Relaxed structures: NbV2C

In NbV2C, one V atom in 12 was replaced by Mo or W. All runs used one cell of 24 atoms, in which the atoms and the lattice relaxed.

NbV2C (Cmcm), relaxed in PBEsol:
{"group": "Cmcm", "cell": {"a": 3.065, "b": 8.801, "c": 6.875}, "sites": [["C", "4c", 0, 0.2409, 0.75], ["Nb", "4c", 0, 0.0439, 0.25], ["V", "8f", 0, 0.344, 0.0568]]}

Mo substituting for V in NbV2C (Cmcm), 1 in 12, relaxed in r2SCAN:
24
Lattice="4.6407 4.4559 0.0055 -4.6407 4.4559 0.0055 0 0.0085 6.9486" pbc="T T T"
Mo -3.094 3.084 0.404
V -0.001 3.059 0.4
V 3.095 3.059 0.4
C 1.547 2.317 1.74
Nb -0.008 0.405 1.753
C -1.518 2.286 1.769
Nb 1.547 4.832 1.751
Nb -1.539 4.861 1.758
C -0.029 6.742 1.775
V -3.094 3.062 3.101
V 0.007 3.065 3.085
V 3.087 3.065 3.085
V -3.094 5.863 3.875
V -0.001 5.857 3.874
V 3.095 5.857 3.874
C 0.003 2.161 5.209
Nb -1.537 4.085 5.191
Nb 1.547 4.072 5.214
C -1.55 6.617 5.214
C 1.547 6.578 5.189
Nb -0.01 8.541 5.196
V -3.094 5.874 6.556
V -0.013 5.851 6.551
V 3.106 5.851 6.551

Mo substituting for V in NbV2C (Cmcm), 1 in 12, relaxed in PBEsol:
24
Lattice="4.608 4.4201 0.0057 -4.608 4.4201 0.0057 0 0.0089 6.9045" pbc="T T T"
V -0.001 3.04 0.399
V 3.073 3.04 0.399
Mo -3.072 3.065 0.403
Nb -0.008 0.409 1.742
C 1.536 2.299 1.729
Nb -1.528 4.829 1.748
Nb 1.536 4.8 1.74
C -1.508 2.269 1.759
C -0.028 6.689 1.764
V -3.072 3.041 3.08
V 0.007 3.046 3.064
V 3.065 3.046 3.064
V -3.072 5.812 3.852
V -0.002 5.805 3.851
V 3.074 5.805 3.851
C 0.004 2.143 5.175
Nb -1.526 4.044 5.157
Nb 1.536 4.035 5.181
C 1.536 6.524 5.159
C -1.54 6.563 5.181
Nb -0.01 8.464 5.163
V -3.072 5.822 6.514
V -0.013 5.799 6.509
V 3.085 5.799 6.509

W substituting for V in NbV2C (Cmcm), 1 in 12, relaxed in r2SCAN:
24
Lattice="4.6422 4.4593 0.008 -4.6422 4.4593 0.008 0 0.0124 6.9501" pbc="T T T"
W -3.095 3.091 0.404
V -0.004 3.057 0.4
V 3.098 3.057 0.4
C 1.547 2.319 1.742
Nb -0.012 0.409 1.759
C -1.531 2.298 1.766
Nb 1.547 4.833 1.753
Nb -1.535 4.868 1.767
C -0.017 6.757 1.774
V -3.095 3.069 3.109
V 0.005 3.069 3.086
V 3.089 3.069 3.086
V -3.095 5.873 3.88
V 0.001 5.866 3.879
V 3.094 5.866 3.879
C 0.004 2.165 5.21
Nb -1.536 4.092 5.193
Nb 1.547 4.076 5.217
C -1.551 6.624 5.218
C 1.547 6.591 5.205
Nb -0.011 8.551 5.201
V -0.021 5.847 6.551
V 3.116 5.847 6.551
V -3.095 5.877 6.56

W substituting for V in NbV2C (Cmcm), 1 in 12, relaxed in PBEsol:
24
Lattice="4.6102 4.4241 0.0082 -4.6102 4.4241 0.0082 0 0.0128 6.9068" pbc="T T T"
V -0.003 3.039 0.399
V 3.077 3.039 0.399
W -3.073 3.073 0.402
Nb -0.012 0.414 1.749
C 1.537 2.303 1.731
Nb 1.537 4.802 1.743
C -1.519 2.279 1.757
Nb -1.525 4.838 1.757
C -0.018 6.704 1.765
V -3.073 3.049 3.089
V 0.006 3.05 3.066
V 3.067 3.05 3.066
V -3.073 5.822 3.857
V 0 5.815 3.857
V 3.073 5.815 3.857
C 0.004 2.147 5.178
Nb 1.537 4.038 5.185
Nb -1.525 4.053 5.159
C 1.537 6.536 5.174
C -1.541 6.571 5.186
Nb -0.011 8.477 5.168
V -3.073 5.827 6.518
V -0.021 5.795 6.509
V 3.095 5.795 6.509
